Computed properties of Cd2MnO3 (P-3m1)

Cd2MnO3 was modelled from Ca2MnO3 (P-3m1) by replacing Ca by Ba, then replacing Ba by Cd.

How was it computed?
The geometry is from r2SCAN (VASP, 520 eV cutoff) under symmetry constraints. Values from PBEsol (Quantum ESPRESSO) and the machine-learned potential PET-OMat-S follow a separate relaxation.

Computing times, on virtual CPUs of a shared Intel Xeon server
Method | k-points | One run
r2SCAN (VASP) | 15×15×5 | not given
PBEsol (Quantum ESPRESSO) | 15×15×5 | 1.8 min on 8 CPUs
HSE06 (VASP) | 8×8×3 | not given
PET-OMat-S | n/a | under 1 s on 1 CPU
PBEsol+DMFT (w2dynamics) | 16×16×6 | not given
One run is the wall time to compute the 6-atom cell from scratch, at fixed geometry with those k-points, plus any analysis of its bands, orbitals and charges, which differs between methods. DMFT's k-points and times are for primitive cells, which can have fewer atoms, and one run covers its bands and all the iterations of its loop.

r2SCAN tends to overstate a metal's moments. r2SCAN often misses the gap of magnetic compounds like this one. The formation energy's elemental references include antiferromagnetic fcc Mn. The density of states is a broadened average over interpolated bands, and can be 20% or more from the value at the Fermi level itself. The spins were started parallel, and another order may lie lower.

What does the calculation predict?
Property | r2SCAN | PBEsol | PET-OMat-S
Formation energy (eV/atom) | −1.467 | −1.112 | n/a
Spin moment per atom (μB) | 0.83 | 0.81 | n/a
Volume per atom (Å³) | 12.41 | 12.19 | 12.93
Bulk modulus (GPa) | n/a | n/a | 129
Density of states at E_F (states/eV per atom) | 0.19 | 0.24 | n/a

It has no band gap in r2SCAN, and the states at the Fermi level are mainly Mn d and O p. Dynamical mean-field theory (PBEsol+DMFT in w2dynamics; U = 6.8 eV and J = 0.76 eV on Mn d; a static U of 8 eV on O p) describes the paramagnet at 600 K. Such results depend on U and J, and a gap is typically 0.6 eV off. The paramagnet is an insulator, whose gap is set by a wide band with few states. It has a gap of about 1.2 eV and unscreened d moments of up to 4.8 μB.

What is known of its stability?
At 0 K, PET-OMat-S finds no imaginary vibration in a supercell of 24 atoms.

Where are the atoms?
The crystal is trigonal (P-3m1). Its primitive cell in fractional coordinates:
a, b, c = 3.269, 3.269, 8.045 Å; α, β, γ = 90°, 90°, 120°
O 0 0 0.5
O 0.3333 0.6667 0.8522
O 0.6667 0.3333 0.1478
Cd 0.3333 0.6667 0.3266
Cd 0.6667 0.3333 0.6734
Mn 0 0 0